Relaxed structures: RuAl

Shear strain was applied to RuAl between [001] and [110]. The strain is the decrease of the right angle between them, in hundredths of a radian. Only the atoms relaxed in the strained cells.

RuAl (Pm-3m), +1.5% shear strain between [001] and [110], relaxed in TM (VASP):
{"group": "C2/m", "cell": {"a": 4.213, "b": 4.213, "c": 2.979, "beta": 90.86}, "sites": [["Al", "2d", 0, 0.5, 0.5], ["Ru", "2a", 0, 0, 0]]}

RuAl (Pm-3m), +1.5% shear strain between [001] and [110], relaxed in HSEsol (our DFT code):
{"group": "C2/m", "cell": {"a": 4.178, "b": 4.178, "c": 2.955, "beta": 90.86}, "sites": [["Al", "2d", 0, 0.5, 0.5], ["Ru", "2a", 0, 0, 0]]}

RuAl (Pm-3m), +1.5% shear strain between [001] and [110], relaxed in optB88-vdW (CP2K):
{"group": "C2/m", "cell": {"a": 4.258, "b": 4.258, "c": 3.011, "beta": 90.86}, "sites": [["Al", "2d", 0, 0.5, 0.5], ["Ru", "2a", 0, 0, 0]]}

RuAl (Pm-3m), +3% shear strain between [001] and [110], relaxed in TM (VASP):
{"group": "C2/m", "cell": {"a": 4.213, "b": 4.213, "c": 2.979, "beta": 91.72}, "sites": [["Al", "2d", 0, 0.5, 0.5], ["Ru", "2a", 0, 0, 0]]}

RuAl (Pm-3m), +3% shear strain between [001] and [110], relaxed in HSEsol (our DFT code):
{"group": "C2/m", "cell": {"a": 4.179, "b": 4.178, "c": 2.955, "beta": 91.72}, "sites": [["Al", "2d", 0, 0.5, 0.5], ["Ru", "2a", 0, 0, 0]]}

RuAl (Pm-3m), +3% shear strain between [001] and [110], relaxed in optB88-vdW (CP2K):
{"group": "C2/m", "cell": {"a": 4.258, "b": 4.258, "c": 3.011, "beta": 91.72}, "sites": [["Al", "2d", 0, 0.5, 0.5], ["Ru", "2a", 0, 0, 0]]}

RuAl (Pm-3m), +4.5% shear strain between [001] and [110], relaxed in LDA (GPAW):
{"group": "C2/m", "cell": {"a": 4.181, "b": 4.18, "c": 2.956, "beta": 92.58}, "sites": [["Al", "2d", 0, 0.5, 0.5], ["Ru", "2a", 0, 0, 0]]}

RuAl (Pm-3m), +4.5% shear strain between [001] and [110], relaxed in TM (VASP):
{"group": "C2/m", "cell": {"a": 4.214, "b": 4.213, "c": 2.979, "beta": 92.58}, "sites": [["Al", "2d", 0, 0.5, 0.5], ["Ru", "2a", 0, 0, 0]]}

RuAl (Pm-3m), +4.5% shear strain between [001] and [110], relaxed in HSEsol (our DFT code):
{"group": "C2/m", "cell": {"a": 4.179, "b": 4.178, "c": 2.955, "beta": 92.58}, "sites": [["Al", "2d", 0, 0.5, 0.5], ["Ru", "2a", 0, 0, 0]]}

RuAl (Pm-3m), +4.5% shear strain between [001] and [110], relaxed in optB88-vdW (CP2K):
{"group": "C2/m", "cell": {"a": 4.259, "b": 4.258, "c": 3.011, "beta": 92.58}, "sites": [["Al", "2d", 0, 0.5, 0.5], ["Ru", "2a", 0, 0, 0]]}
